Relaxed structures: Bi2SeTe2

A second layer was laid on a sheet of Bi2SeTe2, in different stackings. The atoms and the in-plane lattice relaxed, and the threefold axis kept the layers from sliding.

A sheet of Bi2SeTe2, relaxed in PBE+D3(BJ) (Quantum ESPRESSO):
5
Lattice="4.2649 0 0 -2.1324 3.6935 0 0 0 20.7157" pbc="T T F"
Te 2.132 1.231 6.72
Bi 0 2.462 8.504
Se 0 0 10.358
Bi 2.132 1.231 12.212
Te 0 2.462 13.996

A sheet of Bi2SeTe2, two layers, parallel, Te over Bi, relaxed in PBE+D3(BJ) (Quantum ESPRESSO):
10
Lattice="4.2643 0 0 -2.1321 3.693 0 0 0 30.4048" pbc="T T F"
Te 2.132 1.231 6.445
Bi 0 2.462 8.229
Se 0 0 10.08
Bi 2.132 1.231 11.924
Te 0 2.462 13.715
Te 2.132 1.231 16.69
Bi 0 2.462 18.481
Se 0 0 20.325
Bi 2.132 1.231 22.176
Te 0 2.462 23.959

A sheet of Bi2SeTe2, two layers, parallel, Te over Se, relaxed in PBE+D3(BJ) (Quantum ESPRESSO):
10
Lattice="4.2767 0 0 -2.1384 3.7038 0 0 0 30.4048" pbc="T T F"
Te 2.138 1.235 6.611
Bi 0 2.469 8.388
Se 0 0 10.235
Bi 2.138 1.235 12.073
Te 0 2.469 13.86
Te 0 0 16.545
Bi 2.138 1.235 18.332
Se 0 2.469 20.17
Bi 0 0 22.017
Te 2.138 1.235 23.794

A sheet of Bi2SeTe2, two layers, turned 180°, Te over Bi, relaxed in PBE+D3(BJ) (Quantum ESPRESSO):
10
Lattice="4.2704 0 0 -2.1352 3.6983 0 0 0 30.4048" pbc="T T F"
Te 2.135 1.233 6.513
Bi 0 2.466 8.294
Se 0 0 10.146
Bi 2.135 1.233 11.992
Te 0 2.466 13.783
Te 2.135 1.233 16.623
Bi 0 0 18.411
Se 0 2.466 20.259
Bi 2.135 1.233 22.111
Te 0 0 23.892

A sheet of Bi2SeTe2, two layers, turned 180°, Te over Te, relaxed in PBE+D3(BJ) (Quantum ESPRESSO):
10
Lattice="4.2608 0 0 -2.1304 3.6899 0 0 0 31.1048" pbc="T T F"
Te 2.13 1.23 6.376
Bi 0 2.46 8.161
Se 0 0 10.016
Bi 2.13 1.23 11.866
Te 0 2.46 13.658
Te 0 2.46 17.447
Bi 2.13 1.23 19.239
Se 0 0 21.089
Bi 0 2.46 22.943
Te 2.13 1.23 24.729
